Relaxed structures: BiSbSe3

A uniaxial stress strained a sheet of BiSbSe3 along a shortest lattice vector. Positive strain is tensile. The atoms and the rest of the lattice relaxed, so that the only stress is the imposed one.

A sheet of BiSbSe3, -2% uniaxial strain along a shortest lattice vector, relaxed in PBE (VASP):
5
Lattice="4.0424 0 0 -2.0212 3.5901 0 0 0 19.9237" pbc="T T F"
Se 2.021 1.152 6.449
Bi 0 2.367 8.065
Se 2.021 3.589 10.061
Sb 2.021 1.229 11.942
Se 0 2.433 13.477

A sheet of BiSbSe3, -1% uniaxial strain along a shortest lattice vector, relaxed in PBE (VASP):
5
Lattice="4.0837 0 0 -2.0418 3.5814 0 0 0 19.9237" pbc="T T F"
Se 2.042 1.172 6.463
Bi 0 2.375 8.071
Se -2.042 3.581 10.06
Sb 2.042 1.21 11.936
Se 0 2.407 13.463

A sheet of BiSbSe3, +1% uniaxial strain along a shortest lattice vector, relaxed in PBE (VASP):
5
Lattice="4.1662 0 0 -2.0831 3.5632 0 0 0 19.9237" pbc="T T F"
Se 2.083 1.21 6.49
Bi 0 2.388 8.082
Se 0 0.001 10.06
Sb 2.083 1.172 11.924
Se 0 2.356 13.437

A sheet of BiSbSe3, +2% uniaxial strain along a shortest lattice vector, relaxed in PBE (VASP):
5
Lattice="4.2074 0 0 -2.1037 3.5539 0 0 0 19.9237" pbc="T T F"
Se 2.104 1.229 6.504
Bi 0 2.394 8.088
Se 0 0.001 10.059
Sb 2.104 1.154 11.918
Se 0 2.33 13.424

A sheet of BiSbSe3, +2% uniaxial strain along a shortest lattice vector, other dimensions held, relaxed in PBE (VASP):
5
Lattice="4.2074 0 0 -2.1037 3.5723 0 0 0 19.9237" pbc="T T F"
Se 2.104 1.225 6.513
Bi 0 2.401 8.092
Se 0 0.001 10.059
Sb 2.104 1.166 11.914
Se 0 2.351 13.415
